TiVGe (Pmm2)

This crystal was derived from TiNbGe (Pmm2) by replacing Nb by V.

Our DFT code relaxed the cell in r2SCAN, with our DFT code's soft PAW datasets, plane waves to 500 eV, Gaussian smearing of 0.1 eV. A copy was also relaxed with PBEsol (our DFT code).

Computing times, on virtual CPUs of a shared AMD EPYC server
Method | k-points | One run
r2SCAN (our DFT code) | 10×9×5 | 67 s on 1 CPU
PBEsol (our DFT code) | 10×9×5 | 42 s on 1 CPU
rSCAN (VASP) | 10×9×5 | not given
TASK (VASP) | 10×9×5 | not given
HSE06 (our DFT code) | 8×7×4 | 2.1 min on 2 CPUs
HISS (our DFT code) | 8×7×4 | 2.4 min on 2 CPUs
One run is the wall time to compute the 6-atom cell from scratch, at fixed geometry with those k-points, plus any analysis of its bands, orbitals and charges, which differs between methods.

In a related crystal, the Drude plasma energy (mean over directions) still moved with a finer grid through the Fermi surface. The plasma energy is the unscreened one, from the bands' slopes on the Fermi surface, which was sampled on a fine grid of its own, and not on the k-mesh. It is not the plasmon's energy, which is shifted by transitions between bands. Among metals that have been measured, Drude fits to optical data mostly come within 10% of such values for simple and noble metals. They are up to about 40% lower for transition metals and their compounds, and lower still for strongly correlated ones. The mean over directions is a root mean square. The resistivity is only the part that phonons cause in a perfect, ordered crystal, by the Boltzmann equation with harmonic phonons and no thermal expansion. In tests, half of 74 compounds measured 1.1 to 2 times r2SCAN's value, or 1.2 to 2.1 times PBEsol's, in part from their defects. A quarter measured more, carbides often several times as much, and a few about a third less than was computed. The mean over directions is the inverse of the mean conductivity, and is near a polycrystal's value.

data_TiVGe
_symmetry_space_group_name_H-M 'Pmm2'
_symmetry_Int_Tables_number 25
_cell_length_a 3.532
_cell_length_b 3.603
_cell_length_c 7.064
_cell_angle_alpha 90
_cell_angle_beta 90
_cell_angle_gamma 90
loop_
_atom_site_label
_atom_site_fract_x
_atom_site_fract_y
_atom_site_fract_z
Ti1 0 0 0.0008
Ti2 0 0.5 0.6316
Ge1 0 0 0.3629
Ge2 0.5 0.5 0.9069
V1 0.5 0 0.6355
V2 0.5 0.5 0.2715

At 0 K, r2SCAN finds no imaginary vibration in a supercell of 192 atoms.

Formation energy (eV/atom): r2SCAN gives −0.490, PBEsol gives −0.498
Volume per atom (Å³): r2SCAN gives 14.98, PBEsol gives 14.64
Resistivity from phonons at 300 K (mean over directions), in μΩ cm: r2SCAN gives 28.1, PBEsol gives 25.8
Drude plasma energy (mean over directions), in eV: r2SCAN gives 3.49, PBEsol gives 3.46

It has no band gap in r2SCAN, and the states at the Fermi level are mainly V d and Ti d. It has none in HSE06 or HISS either.